Computed properties of BSiSbN4 (R3)

This crystal was derived from BSiPN4 (R3) by replacing P by Sb.

Method
We optimised the atoms and lattice with plane-wave HSE06 in VASP, keeping the symmetry. We then ran RPA@r2SCAN (VASP) on the result. For comparison we relaxed it with r2SCAN (VASP) and the machine-learned potential PET-OMat-S.

Computing times, on virtual CPUs of a shared Intel Xeon server
Method | k-points | One run
HSE06 (VASP) | 5×5×5 | 8.9 min on 12 CPUs
r2SCAN (VASP) | 7×7×7 | 3.1 min on 1 CPU
SCAN (VASP) | 7×7×7 | 4.1 min on 1 CPU
HSE03 (VASP) | 4×4×4 | 6.5 min on 2 CPUs
RPA@r2SCAN (VASP) | n/a | 33 min on 16 CPUs
HSE06+BSE (VASP) | 7×7×7 | 18 min on 16 CPUs
PET-OMat-S | n/a | under 1 s on 1 CPU
One run is the wall time to compute the 7-atom cell from scratch, at fixed geometry with those k-points, plus any analysis of its bands, orbitals and charges, which differs between methods. Semilocal runs correct the energies, forces and stresses of HSE06 (VASP) for a coarse k-mesh, and a single run's time leaves them out. The time of a method with +BSE in its name includes its semilocal bands and screening, but not the run whose gap it borrows. The RPA's time for a cell covers about twenty starts of its program, on the primitive cell and several k-meshes, which count as one run.

Spin-orbit coupling is left out of the properties listed below, though the crystal holds Sb. The RPA's numerical error is about 5 meV per atom in a crystal with a clear gap and 15 in one without, or at times three times that, so it doesn't resolve smaller differences.

Structure
The crystal is trigonal (R3). Its primitive cell in extended XYZ format, in Å:
7
Lattice="2.4194 1.3969 5.0033 -2.4194 1.3969 5.0033 0 -2.7937 5.0033" pbc="T T T"
B 0 0 9.315
N 0 0 1.607
N 1.44 -0.129 9.279
N -0.831 -1.182 9.279
N -0.608 1.311 9.279
Si 0 0 14.997
Sb 0 0 3.447

Si has 4 N at 1.62 to 1.75 Å; B has 3 N at 1.45 Å; Sb has 4 N at 1.84 to 1.99 Å.

Properties
Property | Method and value
Band gap (eV) | HSE06 gives 4.03, r2SCAN gives 2.95
Formation energy (eV/atom) | HSE06 gives −0.387, r2SCAN gives −0.459, RPA@r2SCAN gives −0.312, PET-OMat-S gives −0.361
Volume per atom (Å³) | HSE06 gives 14.49, r2SCAN gives 14.59, PET-OMat-S gives 14.94
Harmonic-mean electron mass (m_e) | r2SCAN gives 0.643
Harmonic-mean hole mass (m_e) | r2SCAN gives 1.55

In HSE06 the gap is indirect. Excitons were added by the Bethe-Salpeter equation (HSE06+BSE, in VASP), on r2SCAN bands moved rigidly to the gap of HSE06. In tests, such excitons' binding energies lay 10 to 90% above those of published calculations. The ions are held still. In a polar crystal their screening weakens the real binding, at times severalfold if it is well under 1 eV. The equation's k-mesh and limited bands can put its refractive index 5% off, or 10% near the absorption edge. HSE06's gap is often 1 to 3 eV too narrow in a wide-gap crystal, and about 1 eV in a thin film, which puts the excitons too low by as much, and an index up to 15% too high. In HSE06+BSE, the lowest direct exciton's binding energy is 0.88 eV, the lowest bright exciton's energy is 3.41 eV and the mean refractive index at 589 nm is 2.09. The binding energy counts from the smallest direct gap, and that exciton is bright.

Stability
At 0 K, PET-OMat-S finds it unstable, with imaginary vibration at the zone centre (down to 75i cm⁻¹).